Relaxed structures: NiPt

In NiPt, one Pt atom in 16 was replaced by Si or Cr. All runs used one cell of 32 atoms, in which the atoms and the lattice relaxed.

Si substituting for Pt in NiPt (P4/mmm), 1 in 16, spin-polarized, relaxed in PBEsol:
{"group": "I4/mmm", "cell": {"a": 7.539, "c": 14.308}, "sites": [["Ni", "16n", 0, 0.2428, 0.1245], ["Ni", "16n", 0, 0.2513, 0.3759], ["Pt", "2b", 0, 0, 0.5], ["Pt", "4c", 0, 0.5, 0], ["Pt", "4d", 0, 0.5, 0.25], ["Pt", "4e", 0, 0, 0.2529], ["Pt", "8f", 0.25, 0.25, 0.25], ["Pt", "8h", 0.2433, 0.2433, 0], ["Si", "2a", 0, 0, 0]]}

Si substituting for Pt in NiPt (P4/mmm), 1 in 16, spin-polarized, relaxed in r2SCAN (doubtful):
{"group": "I4/mmm", "cell": {"a": 7.603, "c": 14.424}, "sites": [["Ni", "16n", 0, 0.2441, 0.1243], ["Ni", "16n", 0, 0.2505, 0.3753], ["Pt", "2b", 0, 0, 0.5], ["Pt", "4c", 0, 0.5, 0], ["Pt", "4d", 0, 0.5, 0.25], ["Pt", "4e", 0, 0, 0.2518], ["Pt", "8f", 0.25, 0.25, 0.25], ["Pt", "8h", 0.2437, 0.2437, 0], ["Si", "2a", 0, 0, 0]]}

Cr substituting for Pt in NiPt (P4/mmm), 1 in 16, spin-polarized, relaxed in PBEsol (doubtful):
{"group": "I4/mmm", "cell": {"a": 7.558, "c": 14.242}, "sites": [["Cr", "2a", 0, 0, 0], ["Ni", "16n", 0, 0.2445, 0.1243], ["Ni", "16n", 0, 0.2505, 0.3762], ["Pt", "2b", 0, 0, 0.5], ["Pt", "4c", 0, 0.5, 0], ["Pt", "4d", 0, 0.5, 0.25], ["Pt", "4e", 0, 0, 0.2514], ["Pt", "8f", 0.25, 0.25, 0.25], ["Pt", "8h", 0.2439, 0.2439, 0]]}

Cr substituting for Pt in NiPt (P4/mmm), 1 in 16, spin-polarized, relaxed in r2SCAN (doubtful):
{"group": "I4/mmm", "cell": {"a": 7.639, "c": 14.384}, "sites": [["Cr", "2a", 0, 0, 0], ["Ni", "16n", 0, 0.2492, 0.3749], ["Ni", "16n", 0, 0.2497, 0.1244], ["Pt", "2b", 0, 0, 0.5], ["Pt", "4c", 0, 0.5, 0], ["Pt", "4d", 0, 0.5, 0.25], ["Pt", "4e", 0, 0, 0.2484], ["Pt", "8f", 0.25, 0.25, 0.25], ["Pt", "8h", 0.2466, 0.2466, 0]]}
